Relaxed structures: Fe5Co3Pt2

Films of Fe5Co3Pt2 were cut with (110) or (101) faces. Each has the bulk's composition, and bare surfaces. Indices refer to the conventional cell of the ordered crystal (P4/mmm). The in-plane lattice was held at the bulk's, and all atoms relaxed.

Fe5Co3Pt2 (P4/mmm), spin-polarized, relaxed in PBEsol:
{"group": "P4/mmm", "cell": {"a": 2.734, "c": 16.042}, "sites": [["Co", "1d", 0.5, 0.5, 0.5], ["Co", "2h", 0.5, 0.5, 0.3216], ["Fe", "1a", 0, 0, 0], ["Fe", "2g", 0, 0, 0.2273], ["Fe", "2g", 0, 0, 0.4095], ["Pt", "2h", 0.5, 0.5, 0.1141]]}

Fe5Co3Pt2 (P4/mmm), spin-polarized, relaxed in r2SCAN:
{"group": "P4/mmm", "cell": {"a": 2.8, "c": 15.873}, "sites": [["Co", "1d", 0.5, 0.5, 0.5], ["Co", "2h", 0.5, 0.5, 0.3186], ["Fe", "1a", 0, 0, 0], ["Fe", "2g", 0, 0, 0.2271], ["Fe", "2g", 0, 0, 0.4094], ["Pt", "2h", 0.5, 0.5, 0.1168]]}

The (110) surface of Fe5Co3Pt2 (P4/mmm), 7.7 Å film, spin-polarized, relaxed in PBEsol:
40
Lattice="16.0401 0 0 0 3.866 0 0 0 18.7991" pbc="T T F"
Fe 6.579 1.933 6.401
Fe 9.461 1.933 6.401
Co 8.02 0 6.526
Pt 1.932 0 6.589
Co 5.133 0 6.573
Co 10.907 0 6.573
Pt 14.108 0 6.589
Fe 0 1.933 6.618
Fe 3.708 1.933 6.614
Fe 12.332 1.933 6.614
Fe 0 0 8.346
Fe 6.606 0 8.391
Fe 9.434 0 8.391
Co 5.236 1.933 8.422
Co 8.02 1.933 8.393
Co 10.804 1.933 8.422
Fe 3.69 0 8.486
Fe 12.35 0 8.486
Pt 1.817 1.933 8.459
Pt 14.223 1.933 8.459
Pt 1.817 0 10.34
Pt 14.223 0 10.34
Fe 3.69 1.933 10.313
Fe 12.35 1.933 10.313
Co 5.236 0 10.377
Co 8.02 0 10.406
Co 10.804 0 10.377
Fe 6.606 1.933 10.408
Fe 9.434 1.933 10.408
Fe 0 1.933 10.453
Fe 0 0 12.181
Fe 3.708 0 12.185
Fe 12.332 0 12.185
Pt 1.932 1.933 12.21
Co 5.133 1.933 12.226
Co 10.907 1.933 12.226
Pt 14.108 1.933 12.21
Co 8.02 1.933 12.273
Fe 6.579 0 12.398
Fe 9.461 0 12.398

The (110) surface of Fe5Co3Pt2 (P4/mmm), 7.7 Å film, spin-polarized, relaxed in r2SCAN:
40
Lattice="15.8684 0 0 0 3.9609 0 0 0 18.7991" pbc="T T F"
Fe 3.596 1.98 6.316
Fe 12.273 1.98 6.316
Fe 6.478 1.98 6.392
Fe 9.391 1.98 6.392
Pt 1.862 0 6.537
Co 5.031 0 6.488
Co 7.934 0 6.487
Co 10.838 0 6.488
Pt 14.007 0 6.537
Fe 0 1.98 6.637
Fe 0 0 8.439
Fe 3.634 0 8.359
Fe 6.495 0 8.385
Fe 9.373 0 8.385
Fe 12.234 0 8.359
Pt 1.938 1.98 8.427
Co 5.032 1.98 8.392
Co 7.934 1.98 8.398
Co 10.837 1.98 8.392
Pt 13.93 1.98 8.427
Pt 1.938 0 10.372
Co 5.032 0 10.407
Co 7.934 0 10.402
Co 10.837 0 10.407
Pt 13.93 0 10.372
Fe 0 1.98 10.361
Fe 3.634 1.98 10.44
Fe 6.495 1.98 10.414
Fe 9.373 1.98 10.414
Fe 12.234 1.98 10.44
Fe 0 0 12.162
Pt 1.862 1.98 12.262
Co 5.031 1.98 12.311
Co 7.934 1.98 12.312
Co 10.838 1.98 12.311
Pt 14.007 1.98 12.262
Fe 6.478 0 12.407
Fe 9.391 0 12.407
Fe 3.596 0 12.483
Fe 12.273 0 12.483

The (101) surface of Fe5Co3Pt2 (P4/mmm), 10.8 Å film, spin-polarized, relaxed in PBEsol:
40
Lattice="16.2713 0 0 0 2.7337 0 0 0 23.2918" pbc="T T F"
Fe 9.256 0 6.428
Pt 1.609 1.367 6.744
Fe 12.145 0 7.2
Co 4.823 1.367 7.17
Co 7.6 1.367 7.487
Fe 15.966 0 7.843
Co 10.357 1.367 7.974
Fe 3.223 0 8.16
Pt 13.884 1.367 8.529
Fe 5.951 0 8.67
Fe 8.708 0 9.074
Pt 1.348 1.367 9.446
Fe 11.771 0 9.57
Co 4.304 1.367 9.901
Fe 15.442 0 10.266
Co 7.139 1.367 10.285
Co 9.946 1.367 10.602
Fe 2.71 0 11.214
Pt 13.378 1.367 11.239
Fe 5.551 0 11.458
Fe 8.424 0 11.834
Fe 11.265 0 12.078
Pt 0.597 1.367 12.052
Co 4.029 1.367 12.69
Fe 14.804 0 13.026
Co 6.836 1.367 13.007
Co 9.671 1.367 13.391
Fe 2.204 0 13.722
Pt 12.627 1.367 13.846
Fe 5.267 0 14.218
Fe 8.024 0 14.622
Pt 0.09 1.367 14.763
Fe 10.752 0 15.132
Co 3.617 1.367 15.317
Fe 14.28 0 15.449
Co 6.375 1.367 15.805
Fe 1.83 0 16.092
Co 9.152 1.367 16.122
Pt 12.366 1.367 16.547
Fe 4.719 0 16.864

The (101) surface of Fe5Co3Pt2 (P4/mmm), 10.8 Å film, spin-polarized, relaxed in r2SCAN:
40
Lattice="16.1134 0 0 0 2.8008 0 0 0 23.2918" pbc="T T F"
Fe 9.133 0 6.332
Pt 1.598 1.4 6.651
Fe 12.094 0 7.11
Co 4.799 1.4 7.075
Co 7.546 1.4 7.462
Fe 15.835 0 7.806
Co 10.282 1.4 7.864
Fe 3.199 0 8.074
Pt 13.784 1.4 8.491
Fe 5.908 0 8.614
Fe 8.686 0 9.047
Fe 11.667 0 9.439
Pt 1.361 1.4 9.405
Co 4.265 1.4 9.847
Fe 15.303 0 10.275
Co 7.097 1.4 10.264
Co 9.933 1.4 10.618
Fe 2.693 0 11.131
Pt 13.164 1.4 11.206
Fe 5.497 0 11.446
Fe 8.342 0 11.846
Pt 0.675 1.4 12.085
Fe 11.146 0 12.161
Co 3.907 1.4 12.674
Fe 14.65 0 13.017
Co 6.742 1.4 13.028
Co 9.574 1.4 13.445
Fe 2.172 0 13.853
Pt 12.478 1.4 13.886
Fe 5.153 0 14.244
Fe 7.931 0 14.678
Pt 0.055 1.4 14.801
Fe 10.641 0 15.217
Co 3.558 1.4 15.428
Fe 14.117 0 15.486
Co 6.294 1.4 15.83
Fe 1.746 0 16.182
Co 9.04 1.4 16.216
Pt 12.241 1.4 16.641
Fe 4.706 0 16.959
